Computed properties of Na2AuScF6 (Fm-3m)

This crystal was derived from Tl2InGaF6 (Fm-3m) by replacing Ga by Sc, then replacing Tl by Na, then replacing In by Au.

We optimised the atoms and lattice with plane-wave PBEsol in Quantum ESPRESSO, keeping the symmetry. We then ran the hybrid HSEsol (VASP) and r2SCAN (VASP) on the result. For comparison we relaxed it with the machine-learned potential PET-MAD-S 1.6.

Computing times, on virtual CPUs of a shared server
Method | k-points | One run
PBEsol (Quantum ESPRESSO) | 5×5×5 | 3.5 min on 1 CPU
r2SCAN (VASP) | 5×5×5 | not given
HSEsol (VASP) | 3×3×3 | not given
PET-MAD-S 1.6 | n/a | under 1 s on 1 CPU
One run is the wall time to compute the 10-atom cell from scratch, at fixed geometry with those k-points, plus any analysis of its bands, orbitals and charges, which differs between methods.

A machine-learned potential finds that this structure, once disturbed, distorts and gains at least 201 meV per atom. The HSEsol k-mesh misses a band edge, which was reached by a step of 0.08 eV along the PBEsol bands.

data_Na2AuScF6
_symmetry_space_group_name_H-M 'Fm-3m'
_symmetry_Int_Tables_number 225
_cell_length_a 8.752
_cell_length_b 8.752
_cell_length_c 8.752
_cell_angle_alpha 90
_cell_angle_beta 90
_cell_angle_gamma 90
loop_
_atom_site_label
_atom_site_fract_x
_atom_site_fract_y
_atom_site_fract_z
F1 0 0 0.2726
Sc1 0 0 0.5
Au1 0 0 0
Na1 0.25 0.25 0.25

Sc has 6 F at 1.99 Å; Au has 6 F at 2.39 Å.

At 0 K, PBEsol finds it unstable, with imaginary vibration at the zone centre (down to 131i cm⁻¹).

Property | Method and value
Band gap (eV) | PBEsol gives 0.85, HSEsol gives 2.56, r2SCAN gives 1.28
Formation energy (eV/atom) | PBEsol gives −2.509, PET-MAD-S 1.6 gives −2.753
Volume per atom (Å³) | PBEsol gives 16.76, PET-MAD-S 1.6 gives 17.04
Highest TO phonon at Γ (cm⁻¹) | PBEsol gives 554, PET-MAD-S 1.6 gives 568

In PBEsol the gap is indirect; the valence edge is mainly Au d; the conduction edge is mainly Na s and Au s.